Crystal record: Dy4Ni4Ge5As2 (I4/mmm)

The starting structure is that of Co4Hf4Ge7 (I4/mmm), with Hf replaced by Dy, Co replaced by Ni, and the Ge on one of its sites replaced by As.

VASP relaxed the atoms and the lattice in PBE, with PBE PAW potentials (Ni_pv, Ge_d, As, Dy_3), a 520 eV cutoff, Gaussian smearing of 0.1 eV and 5×5×5 k-points along the computed cell's own vectors. The spins are collinear and spin–orbit coupling is left out, so no moment has an orbital part. An atom's moment is the part within a sphere round it, so the atoms' moments needn't add up to the cell's.

Computing times, on virtual CPUs of a shared server
Method | k-points | Work | Runs | Total CPU time
PBE (VASP) | 5×5×5 | 1 cell of 30 atoms, relaxed | 4 | 12 h
A total includes any relaxation, mostly from another method's geometry, and further runs for band edges, spin states, other properties or references, whose cells and meshes can differ.

The 4f electrons of Dy are frozen in the core, as in Dy³⁺, so no computed moment includes theirs. By Hund's rules the free ion has 10 μB, from spin and orbit together, and a crystal's field can lower that. The PBE formation energy is against the pure elements, each relaxed by the same method, and has no fitted corrections. In a test on known compounds, such values lay typically 0.05 eV per atom from measured enthalpies, and over 0.18 in one case of ten. It doesn't show whether the crystal is stable against other compounds.

The crystal is tetragonal, I4/mmm (No. 139), with a = 13.806 Å, c = 5.470 Å. These and the sites are of the conventional cell, and the computed one has 30 atoms.

Element | Site | Position | Spin moment in PBE, without the 4f electrons of Dy (μB)
Ni | 16k | 0.1486, 0.3514, 1/4 | 0.00
Ge | 8h | 0.2919, 0.2919, 0 | 0.00
Ge | 8j | 0.0909, 1/2, 0 | 0.00
Ge | 4e | 0, 0, 0.2485 | 0.00
As | 8i | 0, 0.2922, 0 | 0.00
Dy | 8h | 0.1408, 0.1408, 0 | 0.00
Dy | 8j | 0, 0.2004, 1/2 | 0.00

Property | Method and value
Net spin moment of the 30-atom cell, without the 4f electrons of Dy | PBE gives 0.00 μB
Formation energy | PBE gives −0.653 eV/atom
Volume | PBE gives 17.38 Å³ per atom

In PBE the state given has no atom with a moment of 0.1 μB or more, and no gap or one of under 0.1 eV. Its spins started with sizes of 1.5 μB on Ni. The crystal was first relaxed from a start with parallel spins, and two other patterns of signs were then tried at that geometry. Both ended with much the same moments as the first. An order that wasn't tried may lie lower. The relaxation kept the symmetry of the atoms and their starting spins. Any distortions of under 0.02 Å were then averaged out.